Relaxed structures: Rb2PtC4N4

In Rb2PtC4N4, one C atom in 16 (site 2 of 2) was replaced by B or As. All runs used one cell of 44 atoms, in which the atoms and the lattice relaxed.

Rb2PtC4N4 (C2/c), relaxed in HSE06:
{"group": "C2/c", "cell": {"a": 13.569, "b": 11.287, "c": 7.751, "beta": 124.83}, "sites": [["C", "8f", 0, 0.1751, 0.0157], ["C", "8f", 0.1779, 0, 0.678], ["N", "8f", 0, 0.2772, 0.0319], ["N", "8f", 0.218, 0.5, 0.218], ["Pt", "4a", 0, 0, 0], ["Rb", "4d", 0.25, 0.25, 0.5], ["Rb", "4e", 0, 0.4637, 0.75]]}

Rb2PtC4N4 (started in C2/c), relaxed in PBEsol:
{"group": "Imma", "cell": {"a": 7.401, "b": 11.092, "c": 11.139}, "sites": [["C", "8g", 0.25, 0.0724, 0.75], ["C", "8i", 0.2363, 0.25, 0.9265], ["N", "8g", 0.25, 0.0332, 0.25], ["N", "8i", 0.2197, 0.25, 0.0311], ["Pt", "4d", 0.25, 0.25, 0.75], ["Rb", "4a", 0, 0, 0], ["Rb", "4e", 0, 0.25, 0.2791]]}

Rb2PtC4N4 (started in C2/c), relaxed in r2SCAN:
{"group": "Imma", "cell": {"a": 7.441, "b": 11.168, "c": 11.177}, "sites": [["C", "8g", 0.25, 0.0727, 0.75], ["C", "8i", 0.2368, 0.25, 0.9268], ["N", "8g", 0.25, 0.0315, 0.25], ["N", "8i", 0.22, 0.25, 0.0303], ["Pt", "4d", 0.25, 0.25, 0.75], ["Rb", "4a", 0, 0, 0], ["Rb", "4e", 0, 0.25, 0.278]]}

Rb2PtC4N4 (started in C2/c), relaxed in r2SCAN+D3(BJ):
{"group": "Imma", "cell": {"a": 7.289, "b": 11.186, "c": 11.221}, "sites": [["C", "8g", 0.25, 0.0731, 0.75], ["C", "8i", 0.2413, 0.25, 0.9261], ["N", "8g", 0.25, 0.0309, 0.25], ["N", "8i", 0.2254, 0.25, 0.0293], ["Pt", "4d", 0.25, 0.25, 0.75], ["Rb", "4a", 0, 0, 0], ["Rb", "4e", 0, 0.25, 0.2743]]}

Rb2PtC4N4 (C2/c), relaxed in HSEsol:
{"group": "C2/c", "cell": {"a": 13.329, "b": 11.11, "c": 7.442, "beta": 123.93}, "sites": [["C", "8f", 0, 0.1769, 0.4856], ["C", "8f", 0.1781, 0, 0.1782], ["N", "8f", 0, 0.2805, 0.4692], ["N", "8f", 0.2172, 0.5, 0.7171], ["Pt", "4a", 0, 0, 0], ["Rb", "4d", 0.25, 0.25, 0.5], ["Rb", "4e", 0, 0.4703, 0.75]]}

B substituting for C (site 2 of 2) in Rb2PtC4N4 (C2/c), 1 in 16, spin-polarized, relaxed in HSE06:
44
Lattice="-3.8703 5.5725 5.709 3.8238 -5.572 5.6797 7.6776 11.1342 -0.0281" pbc="T T T"
N 1.734 2.739 0.249
C 5.823 8.385 0.82
Rb 3.828 2.777 2.473
N 1.86 5.22 2.845
N 5.744 5.254 2.802
C 5.738 6.412 2.799
Pt 9.577 8.342 2.817
Pt 5.73 8.394 2.797
C 5.725 10.375 2.806
N 5.724 11.534 2.823
C 1.889 -0.81 2.854
N 1.882 0.349 2.858
C 1.837 6.38 2.878
Pt 1.822 8.36 2.926
Rb -0.008 2.775 3.32
C 2.015 -2.804 4.822
C 5.638 8.397 4.774
C 1.997 8.372 4.973
N 5.37 2.772 5.321
N 2.302 2.76 5.391
N 5.488 13.928 5.396
Rb 3.891 -0.105 5.636
Rb 3.848 5.642 5.63
Rb 3.784 11.164 5.661
N 5.529 8.396 5.928
N 2.145 -2.812 5.973
N 2.171 8.378 6.119
C 2.148 2.749 6.541
C 5.602 13.923 6.549
B 5.509 2.779 6.638
Rb 7.636 8.355 8.067
N 1.912 -0.399 8.523
C 1.949 0.759 8.516
Pt 1.978 2.741 8.512
C 1.948 4.724 8.509
C 5.664 4.767 8.538
N 1.909 5.882 8.504
N 5.687 5.926 8.495
N 5.72 10.774 8.51
C 5.715 11.933 8.516
Rb 3.75 8.362 8.906
C 1.824 2.739 10.487
N 5.883 8.374 11.054
Rb -0.037 0.003 11.377

B substituting for C (site 2 of 2) in Rb2PtC4N4 (C2/c), 1 in 16, spin-polarized, relaxed in PBEsol:
44
Lattice="-3.5925 5.5689 5.6016 3.6334 -5.5694 5.6302 7.235 11.1446 0.0277" pbc="T T T"
N 1.59 2.764 0.335
C 5.4 8.381 0.864
Rb 3.629 2.77 2.536
N 1.891 5.223 2.726
C 2.053 6.383 2.75
C 1.737 -0.803 2.823
N 1.762 0.367 2.813
N 5.466 5.246 2.771
C 5.401 6.413 2.812
Pt 2.173 8.348 2.818
Pt 5.352 8.386 2.836
C 5.393 10.361 2.838
N 5.449 11.529 2.832
Pt 8.952 8.37 2.86
Rb 0.009 2.835 3.117
C 1.835 -2.762 4.801
C 5.365 8.386 4.809
C 2.117 8.335 4.857
N 5.154 2.782 5.219
N 1.982 2.77 5.299
N 5.182 13.924 5.325
Rb 3.729 0.071 5.613
Rb 3.721 5.481 5.632
Rb 10.819 5.605 5.673
Rb 3.597 11.14 5.657
N 1.982 -2.762 5.961
N 2.08 8.335 6.027
N 5.323 8.396 5.978
C 1.854 2.756 6.462
B 5.56 2.783 6.465
C 5.276 13.929 6.492
Rb 7.24 8.373 8.178
C 1.774 0.787 8.446
Pt 1.756 2.756 8.429
C 1.794 4.725 8.403
C 5.688 4.745 8.398
N 1.839 5.894 8.378
N 5.533 5.907 8.389
N 1.799 -0.383 8.469
N 5.405 10.795 8.491
C 5.375 11.965 8.478
Rb 3.591 8.312 8.747
C 1.708 2.766 10.399
N 5.558 8.364 10.932

B substituting for C (site 2 of 2) in Rb2PtC4N4 (C2/c), 1 in 16, spin-polarized, relaxed in r2SCAN+D3(BJ):
44
Lattice="-3.6028 5.6084 5.6469 3.6085 -5.6079 5.6511 7.203 11.2109 0.0052" pbc="T T T"
N 1.647 2.768 0.296
C 5.415 8.434 0.847
Rb 3.602 2.803 2.552
C 1.794 -0.831 2.836
N 1.793 0.332 2.833
N 1.782 5.275 2.798
N 5.409 5.298 2.783
C 1.759 6.439 2.825
C 5.4 6.461 2.807
Pt 5.393 8.44 2.824
Pt 8.998 8.4 2.842
C 5.395 10.418 2.83
N 5.4 11.581 2.836
Rb 0.018 2.802 3.123
C 1.858 -2.814 4.815
C 5.37 8.44 4.802
C 1.861 8.419 4.923
N 5.088 2.804 5.241
N 2.113 2.788 5.333
N 5.231 14.013 5.353
Rb 3.664 -0.067 5.607
Rb 3.638 5.671 5.603
Rb 3.579 11.211 5.641
N 1.976 -2.818 5.972
N 5.275 8.443 5.961
N 2.028 8.424 6.074
C 1.977 2.776 6.49
C 5.339 14.011 6.512
B 5.242 2.807 6.557
Rb 7.197 8.407 8.214
C 1.846 4.752 8.446
N 1.815 5.914 8.426
N 1.816 -0.37 8.481
C 1.848 0.792 8.47
Pt 1.873 2.772 8.461
Pt 5.347 2.808 8.524
C 5.364 4.785 8.48
N 5.388 5.949 8.459
N 5.401 10.866 8.492
C 5.399 12.03 8.489
Rb 3.565 8.412 8.751
C 1.779 2.772 10.438
N 5.511 8.423 10.985
Rb 0.007 0.003 11.29

B substituting for C (site 2 of 2) in Rb2PtC4N4 (C2/c), 1 in 16, spin-polarized, relaxed in HSEsol:
44
Lattice="-3.7025 5.5438 5.6017 3.6781 -5.5434 5.5867 7.3671 11.0786 -0.0141" pbc="T T T"
N 1.646 2.723 0.297
C 5.592 8.339 0.8
Rb 3.68 2.769 2.477
C 1.82 -0.808 2.806
N 1.821 0.35 2.81
N 1.793 5.192 2.782
N 5.524 5.22 2.754
C 1.754 6.35 2.816
C 5.519 6.377 2.761
Pt 5.514 8.348 2.767
Pt 9.188 8.3 2.785
C 5.509 10.317 2.775
N 5.509 11.475 2.788
Rb 0.012 2.762 3.167
C 5.433 8.352 4.734
C 1.925 -2.79 4.766
C 1.907 8.329 4.895
N 5.13 2.765 5.177
N 2.248 2.752 5.266
N 5.29 13.854 5.268
Rb 3.736 -0.102 5.532
Rb 3.701 5.628 5.53
Rb 3.644 11.095 5.571
N 2.054 -2.797 5.916
N 5.322 8.354 5.886
N 2.09 8.336 6.038
C 2.099 2.74 6.416
C 5.397 13.85 6.42
B 5.253 2.769 6.492
Rb 7.339 8.308 8.038
N 1.849 -0.396 8.386
C 1.898 0.76 8.379
Pt 1.936 2.731 8.375
C 1.897 4.703 8.366
C 5.431 4.743 8.394
N 1.848 5.859 8.352
N 5.471 5.9 8.358
N 5.503 10.716 8.383
C 5.495 11.873 8.382
Pt 5.401 2.775 8.456
Rb 3.617 8.319 8.71
C 1.773 2.727 10.338
N 5.672 8.327 10.836
Rb -0.02 -0.001 11.177
